Relaxed structures: SrPdAgAs2

Films of SrPdAgAs2 with (100) faces were cut to different thicknesses. Each has the bulk's composition, and bare surfaces. Indices refer to the conventional cell of the ordered crystal (P4/nmm). The in-plane lattice was held at the bulk's, and all atoms relaxed.

SrPdAgAs2 (P4/nmm), relaxed in PBEsol:
{"group": "P4/nmm", "origin": 2, "cell": {"a": 4.43, "c": 10.382}, "sites": [["Ag", "2a", 0.25, 0.75, 0], ["As", "2b", 0.25, 0.75, 0.5], ["As", "2c", 0.25, 0.25, 0.1468], ["Pd", "2c", 0.25, 0.25, 0.3849], ["Sr", "2c", 0.25, 0.25, 0.7418]]}

SrPdAgAs2 (P4/nmm), relaxed in r2SCAN+D3(BJ)-ATM:
{"group": "P4/nmm", "origin": 2, "cell": {"a": 4.458, "c": 10.446}, "sites": [["Ag", "2a", 0.25, 0.75, 0], ["As", "2b", 0.25, 0.75, 0.5], ["As", "2c", 0.25, 0.25, 0.1488], ["Pd", "2c", 0.25, 0.25, 0.3869], ["Sr", "2c", 0.25, 0.25, 0.7416]]}

The (100) surface of SrPdAgAs2 (P4/nmm), 4.4 Å film, relaxed in r2SCAN:
10
Lattice="4.4811 0 0 0 10.4825 0 0 0 15.2121" pbc="T T F"
As 2.241 5.178 6.297
As 0 1.69 6.64
Pd 0 4.201 6.634
Sr 0 7.574 6.617
Ag 2.241 0.283 6.788
Ag 0 10.2 8.424
Sr 2.241 2.909 8.595
Pd 2.241 6.281 8.578
As 2.241 8.793 8.572
As 0 5.304 8.915

The (100) surface of SrPdAgAs2 (P4/nmm), 4.4 Å film, relaxed in PBEsol:
10
Lattice="4.431 0 0 0 10.3798 0 0 0 15.2121" pbc="T T F"
As 2.215 5.132 6.294
As 0 1.665 6.606
Pd 0 4.146 6.641
Sr 0 7.497 6.623
Ag 2.215 0.28 6.81
Ag 0 10.1 8.402
Sr 2.215 2.883 8.589
Pd 2.215 6.234 8.571
As 2.215 8.715 8.606
As 0 5.248 8.918

The (100) surface of SrPdAgAs2 (P4/nmm), 4.4 Å film, relaxed in r2SCAN+D3(BJ)-ATM:
10
Lattice="4.458 0 0 0 10.446 0 0 0 15.2121" pbc="T T F"
As 2.229 5.169 6.293
As 0 1.68 6.626
Pd 0 4.184 6.631
Sr 0 7.558 6.618
Ag 2.229 0.267 6.777
Ag 0 10.179 8.435
Sr 2.229 2.888 8.594
Pd 2.229 6.262 8.581
As 2.229 8.766 8.586
As 0 5.277 8.919

The (100) surface of SrPdAgAs2 (P4/nmm), 6.6 Å film, relaxed in r2SCAN:
15
Lattice="4.4811 0 0 0 10.4825 0 0 0 17.4241" pbc="T T F"
As 2.241 5.309 6.217
As 0 1.591 6.447
Pd 0 4.078 6.519
Sr 0 7.62 6.634
Ag 2.241 0.224 6.813
Ag 0 0.063 8.712
Sr 2.241 2.791 8.712
As 0 5.14 8.712
Pd 2.241 6.135 8.712
As 2.241 8.74 8.712
Ag 2.241 0.224 10.611
Sr 0 7.62 10.791
Pd 0 4.078 10.905
As 0 1.591 10.977
As 2.241 5.309 11.207

The (100) surface of SrPdAgAs2 (P4/nmm), 6.6 Å film, relaxed in PBEsol:
15
Lattice="4.431 0 0 0 10.3798 0 0 0 17.4241" pbc="T T F"
As 2.215 5.233 6.287
As 0 1.557 6.467
Pd 0 4.013 6.521
Sr 0 7.563 6.644
Ag 2.215 0.209 6.817
Ag 0 0.056 8.712
Sr 2.215 2.776 8.712
As 0 5.097 8.712
Pd 2.215 6.149 8.712
As 2.215 8.693 8.712
Ag 2.215 0.209 10.607
Sr 0 7.563 10.78
Pd 0 4.013 10.903
As 0 1.557 10.957
As 2.215 5.233 11.137

The (100) surface of SrPdAgAs2 (P4/nmm), 6.6 Å film, relaxed in r2SCAN+D3(BJ)-ATM:
15
Lattice="4.458 0 0 0 10.446 0 0 0 17.4241" pbc="T T F"
As 2.229 5.295 6.22
As 0 1.582 6.446
Pd 0 4.062 6.521
Sr 0 7.604 6.633
Ag 2.229 0.213 6.814
Ag 0 0.059 8.712
Sr 2.229 2.777 8.712
As 0 5.121 8.712
Pd 2.229 6.12 8.712
As 2.229 8.711 8.712
Ag 2.229 0.213 10.611
Sr 0 7.604 10.791
Pd 0 4.062 10.903
As 0 1.582 10.978
As 2.229 5.295 11.204

The (100) surface of SrPdAgAs2 (P4/nmm), 8.8 Å film, relaxed in r2SCAN:
20
Lattice="4.4811 0 0 0 10.4825 0 0 0 19.6362" pbc="T T F"
As 2.241 5.229 6.304
As 0 1.585 6.478
Pd 0 4.067 6.517
Sr 0 7.709 6.637
Ag 2.241 0.228 6.753
As 0 5.235 8.647
Pd 2.241 6.297 8.649
As 2.241 8.84 8.614
Sr 2.241 2.764 8.709
Ag 0 0.064 8.751
Sr 0 7.718 10.927
Ag 2.241 10.419 10.885
As 0 1.643 11.022
Pd 0 4.185 10.987
As 2.241 5.247 10.989
Ag 0 10.255 12.884
Sr 2.241 2.774 13
Pd 2.241 6.416 13.12
As 2.241 8.898 13.159
As 0 5.253 13.332

The (100) surface of SrPdAgAs2 (P4/nmm), 8.8 Å film, relaxed in PBEsol:
20
Lattice="4.431 0 0 0 10.3798 0 0 0 19.6362" pbc="T T F"
As 2.215 5.174 6.359
As 0 1.548 6.491
Pd 0 4.008 6.551
Sr 0 7.65 6.663
Ag 2.215 0.205 6.774
Sr 2.215 2.729 8.712
As 0 5.189 8.672
Pd 2.215 6.282 8.669
As 2.215 8.78 8.657
Ag 0 0.054 8.75
Sr 0 7.651 10.924
Ag 2.215 10.326 10.886
As 0 1.599 10.979
Pd 0 4.098 10.967
As 2.215 5.19 10.964
Ag 0 10.175 12.863
Sr 2.215 2.73 12.974
Pd 2.215 6.371 13.085
As 2.215 8.832 13.146
As 0 5.206 13.277

The (100) surface of SrPdAgAs2 (P4/nmm), 8.8 Å film, relaxed in r2SCAN+D3(BJ)-ATM:
20
Lattice="4.458 0 0 0 10.446 0 0 0 19.6362" pbc="T T F"
As 2.229 5.219 6.311
As 0 1.575 6.483
Pd 0 4.049 6.522
Sr 0 7.691 6.642
Ag 2.229 0.219 6.762
As 0 5.215 8.65
As 2.229 8.809 8.627
Sr 2.229 2.754 8.713
Pd 2.229 6.281 8.655
Ag 0 0.061 8.76
Sr 0 7.692 10.923
Ag 2.229 10.385 10.877
As 0 1.637 11.009
Pd 0 4.165 10.981
As 2.229 5.231 10.986
Ag 0 10.227 12.874
Sr 2.229 2.755 12.994
Pd 2.229 6.397 13.115
As 2.229 8.871 13.153
As 0 5.227 13.325
